Crystal record: KRbFBr (Pmmm)

This crystal was derived from CsRbClBr (Pmmm; itself made from CsCl by substitution) by replacing Cs by K, then replacing Cl by F.

Structure relaxed by PBEsol in the program VASP. Relaxed separately: the machine-learned potential PET-MAD-S 1.6 and PBE (GPAW).

Computing times, on virtual CPUs of a shared server
Method | k-points | One run
PBEsol (VASP) | 8×5×6 | not given
PBE (GPAW) | 8×5×6 | 95 s on 2 CPUs
PET-MAD-S 1.6 | n/a | under 1 s on 1 CPU
One run is the wall time to compute the 4-atom cell from scratch, at fixed geometry with those k-points, plus any analysis of its bands, orbitals and charges, which differs between methods.

A machine-learned potential finds that this structure, once disturbed, distorts and gains at least 146 meV per atom. The formation energy's elemental references include the Br2 molecule.

Orthorhombic, Pmmm (No. 47), with a = 3.797 Å, b = 4.943 Å, c = 5.666 Å
F 1d (1/2, 0, 1/2)
Br 1f (1/2, 1/2, 0)
Rb 1g (0, 1/2, 1/2)
K 1a (0, 0, 0)

Property | PBEsol | PET-MAD-S 1.6 | PBE
Band gap (eV) | 4.45 | n/a | 4.27
Formation energy (eV/atom) | −2.079 | −2.310 | −2.056
Volume per atom (Å³) | 26.59 | 27.25 | 28.88
Bulk modulus (GPa) | 20 | 20 | n/a
Harmonic-mean electron mass (m_e) | 0.403 | n/a | n/a
Shear modulus (GPa) | 10 | 10 | n/a
Highest TO phonon at Γ (cm⁻¹) | 189 | 194 | n/a

In PBEsol the gap is direct; the valence edge is mainly Br p.

At 0 K, PBEsol finds it unstable, with imaginary vibration at the zone centre (down to 109i cm⁻¹).